Relaxed structures: TiFeCoSi

Biaxial strain was applied to TiFeCoSi in the (001) plane. Positive strain is tensile. The atoms and the rest of the lattice relaxed, so that the only stress is the imposed one.

TiFeCoSi (F-43m), spin-polarized, relaxed in r2SCAN (our DFT code):
{"group": "F-43m", "cell": {"a": 5.68}, "sites": [["Co", "4c", 0.25, 0.25, 0.25], ["Fe", "4d", 0.25, 0.25, 0.75], ["Si", "4b", 0, 0, 0.5], ["Ti", "4a", 0, 0, 0]]}

TiFeCoSi (F-43m), spin-polarized, relaxed in MS-B86bl (VASP):
{"group": "F-43m", "cell": {"a": 5.692}, "sites": [["Co", "4d", 0.25, 0.25, 0.75], ["Fe", "4c", 0.25, 0.25, 0.25], ["Si", "4b", 0, 0, 0.5], ["Ti", "4a", 0, 0, 0]]}

TiFeCoSi (F-43m), spin-polarized, relaxed in LAK (VASP):
{"group": "F-43m", "cell": {"a": 5.748}, "sites": [["Co", "4d", 0.25, 0.25, 0.75], ["Fe", "4c", 0.25, 0.25, 0.25], ["Si", "4b", 0, 0, 0.5], ["Ti", "4a", 0, 0, 0]]}

TiFeCoSi (F-43m), -0.75% biaxial strain in the (001) plane, spin-polarized, relaxed in r2SCAN (our DFT code):
{"group": "I-4m2", "cell": {"a": 3.986, "c": 5.728}, "sites": [["Co", "2c", 0, 0.5, 0.25], ["Fe", "2d", 0, 0.5, 0.75], ["Si", "2b", 0, 0, 0.5], ["Ti", "2a", 0, 0, 0]]}

TiFeCoSi (F-43m), -0.75% biaxial strain in the (001) plane, spin-polarized, relaxed in PBEsol (our DFT code):
{"group": "I-4m2", "cell": {"a": 3.969, "c": 5.706}, "sites": [["Co", "2c", 0, 0.5, 0.25], ["Fe", "2d", 0, 0.5, 0.75], ["Si", "2b", 0, 0, 0.5], ["Ti", "2a", 0, 0, 0]]}

TiFeCoSi (F-43m), -0.75% biaxial strain in the (001) plane, spin-polarized, relaxed in MS-B86bl (VASP):
{"group": "I-4m2", "cell": {"a": 3.995, "c": 5.748}, "sites": [["Co", "2c", 0, 0.5, 0.25], ["Fe", "2d", 0, 0.5, 0.75], ["Si", "2b", 0, 0, 0.5], ["Ti", "2a", 0, 0, 0]]}

TiFeCoSi (F-43m), -0.75% biaxial strain in the (001) plane, spin-polarized, relaxed in LAK (VASP):
{"group": "I-4m2", "cell": {"a": 4.034, "c": 5.797}, "sites": [["Co", "2c", 0, 0.5, 0.25], ["Fe", "2d", 0, 0.5, 0.75], ["Si", "2b", 0, 0, 0.5], ["Ti", "2a", 0, 0, 0]]}

TiFeCoSi (F-43m), +0.75% biaxial strain in the (001) plane, spin-polarized, relaxed in r2SCAN (our DFT code):
{"group": "I-4m2", "cell": {"a": 4.047, "c": 5.633}, "sites": [["Co", "2d", 0, 0.5, 0.75], ["Fe", "2c", 0, 0.5, 0.25], ["Si", "2b", 0, 0, 0.5], ["Ti", "2a", 0, 0, 0]]}

TiFeCoSi (F-43m), +0.75% biaxial strain in the (001) plane, spin-polarized, relaxed in PBEsol (our DFT code):
{"group": "I-4m2", "cell": {"a": 4.029, "c": 5.606}, "sites": [["Co", "2d", 0, 0.5, 0.75], ["Fe", "2c", 0, 0.5, 0.25], ["Si", "2b", 0, 0, 0.5], ["Ti", "2a", 0, 0, 0]]}

TiFeCoSi (F-43m), +0.75% biaxial strain in the (001) plane, spin-polarized, relaxed in MS-B86bl (VASP):
{"group": "I-4m2", "cell": {"a": 4.055, "c": 5.638}, "sites": [["Co", "2d", 0, 0.5, 0.75], ["Fe", "2c", 0, 0.5, 0.25], ["Si", "2b", 0, 0, 0.5], ["Ti", "2a", 0, 0, 0]]}

TiFeCoSi (F-43m), +0.75% biaxial strain in the (001) plane, spin-polarized, relaxed in LAK (VASP):
{"group": "I-4m2", "cell": {"a": 4.095, "c": 5.7}, "sites": [["Co", "2c", 0, 0.5, 0.25], ["Fe", "2d", 0, 0.5, 0.75], ["Si", "2b", 0, 0, 0.5], ["Ti", "2a", 0, 0, 0]]}

TiFeCoSi (F-43m), +1.5% biaxial strain in the (001) plane, spin-polarized, relaxed in r2SCAN (our DFT code):
{"group": "I-4m2", "cell": {"a": 4.077, "c": 5.584}, "sites": [["Co", "2c", 0, 0.5, 0.25], ["Fe", "2d", 0, 0.5, 0.75], ["Si", "2b", 0, 0, 0.5], ["Ti", "2a", 0, 0, 0]]}

TiFeCoSi (F-43m), +1.5% biaxial strain in the (001) plane, spin-polarized, relaxed in PBEsol (our DFT code):
{"group": "I-4m2", "cell": {"a": 4.059, "c": 5.559}, "sites": [["Co", "2c", 0, 0.5, 0.25], ["Fe", "2d", 0, 0.5, 0.75], ["Si", "2b", 0, 0, 0.5], ["Ti", "2a", 0, 0, 0]]}

TiFeCoSi (F-43m), +1.5% biaxial strain in the (001) plane, spin-polarized, relaxed in MS-B86bl (VASP):
{"group": "I-4m2", "cell": {"a": 4.085, "c": 5.583}, "sites": [["Co", "2c", 0, 0.5, 0.25], ["Fe", "2d", 0, 0.5, 0.75], ["Si", "2b", 0, 0, 0.5], ["Ti", "2a", 0, 0, 0]]}

TiFeCoSi (F-43m), +1.5% biaxial strain in the (001) plane, spin-polarized, relaxed in LAK (VASP):
{"group": "I-4m2", "cell": {"a": 4.125, "c": 5.649}, "sites": [["Co", "2c", 0, 0.5, 0.25], ["Fe", "2d", 0, 0.5, 0.75], ["Si", "2b", 0, 0, 0.5], ["Ti", "2a", 0, 0, 0]]}

TiFeCoSi (F-43m), +1.5% biaxial strain in the (001) plane, other dimensions held, spin-polarized, relaxed in r2SCAN (our DFT code):
{"group": "I-4m2", "cell": {"a": 4.077, "c": 5.68}, "sites": [["Co", "2c", 0, 0.5, 0.25], ["Fe", "2d", 0, 0.5, 0.75], ["Si", "2b", 0, 0, 0.5], ["Ti", "2a", 0, 0, 0]]}

TiFeCoSi (F-43m), +1.5% biaxial strain in the (001) plane, other dimensions held, spin-polarized, relaxed in PBEsol (our DFT code):
{"group": "I-4m2", "cell": {"a": 4.059, "c": 5.655}, "sites": [["Co", "2c", 0, 0.5, 0.25], ["Fe", "2d", 0, 0.5, 0.75], ["Si", "2b", 0, 0, 0.5], ["Ti", "2a", 0, 0, 0]]}

TiFeCoSi (F-43m), +1.5% biaxial strain in the (001) plane, other dimensions held, spin-polarized, relaxed in MS-B86bl (VASP):
{"group": "I-4m2", "cell": {"a": 4.085, "c": 5.692}, "sites": [["Co", "2c", 0, 0.5, 0.25], ["Fe", "2d", 0, 0.5, 0.75], ["Si", "2b", 0, 0, 0.5], ["Ti", "2a", 0, 0, 0]]}

TiFeCoSi (F-43m), +1.5% biaxial strain in the (001) plane, other dimensions held, spin-polarized, relaxed in LAK (VASP) (doubtful):
{"group": "I-4m2", "cell": {"a": 4.125, "c": 5.748}, "sites": [["Co", "2c", 0, 0.5, 0.25], ["Fe", "2d", 0, 0.5, 0.75], ["Si", "2b", 0, 0, 0.5], ["Ti", "2a", 0, 0, 0]]}
